Relaxed structures: HfZrSSe3

Biaxial strain was applied to HfZrSSe3 in the (0001) plane. Positive strain is tensile. The atoms and the rest of the lattice relaxed, so that the only stress is the imposed one.

HfZrSSe3 (P3m1), -1.5% biaxial strain in the (0001) plane, relaxed in PBE+D3(BJ) (VASP):
{"group": "P3m1", "cell": {"a": 3.645, "c": 12.025}, "sites": [["Hf", "1b", "1/3", "2/3", 0.0022], ["S", "1a", 0, 0, 0.3724], ["Se", "1a", 0, 0, 0.868], ["Se", "1c", "2/3", "1/3", 0.1364], ["Se", "1c", "2/3", "1/3", 0.6298], ["Zr", "1b", "1/3", "2/3", 0.4913]]}

HfZrSSe3 (P3m1), -0.75% biaxial strain in the (0001) plane, relaxed in PBE+D3(BJ) (VASP):
{"group": "P3m1", "cell": {"a": 3.673, "c": 11.991}, "sites": [["Hf", "1b", "1/3", "2/3", 0.0022], ["S", "1a", 0, 0, 0.3732], ["Se", "1a", 0, 0, 0.8686], ["Se", "1c", "2/3", "1/3", 0.1357], ["Se", "1c", "2/3", "1/3", 0.6291], ["Zr", "1b", "1/3", "2/3", 0.4912]]}

HfZrSSe3 (P3m1), +0.75% biaxial strain in the (0001) plane, relaxed in PBE+D3(BJ) (VASP):
{"group": "P3m1", "cell": {"a": 3.728, "c": 11.92}, "sites": [["Hf", "1b", "1/3", "2/3", 0.0021], ["S", "1a", 0, 0, 0.3748], ["Se", "1a", 0, 0, 0.8697], ["Se", "1c", "2/3", "1/3", 0.1345], ["Se", "1c", "2/3", "1/3", 0.6279], ["Zr", "1b", "1/3", "2/3", 0.491]]}

HfZrSSe3 (P3m1), +1.5% biaxial strain in the (0001) plane, relaxed in PBE+D3(BJ) (VASP):
{"group": "P3m1", "cell": {"a": 3.756, "c": 11.882}, "sites": [["Hf", "1b", "1/3", "2/3", 0.0021], ["S", "1a", 0, 0, 0.3755], ["Se", "1a", 0, 0, 0.8703], ["Se", "1c", "2/3", "1/3", 0.1339], ["Se", "1c", "2/3", "1/3", 0.6272], ["Zr", "1b", "1/3", "2/3", 0.4909]]}

HfZrSSe3 (P3m1), +1.5% biaxial strain in the (0001) plane, other dimensions held, relaxed in PBE+D3(BJ) (VASP):
{"group": "P3m1", "cell": {"a": 3.756, "c": 11.957}, "sites": [["Hf", "1b", "1/3", "2/3", 0.0021], ["S", "1a", 0, 0, 0.3762], ["Se", "1a", 0, 0, 0.871], ["Se", "1c", "2/3", "1/3", 0.1332], ["Se", "1c", "2/3", "1/3", 0.6266], ["Zr", "1b", "1/3", "2/3", 0.491]]}
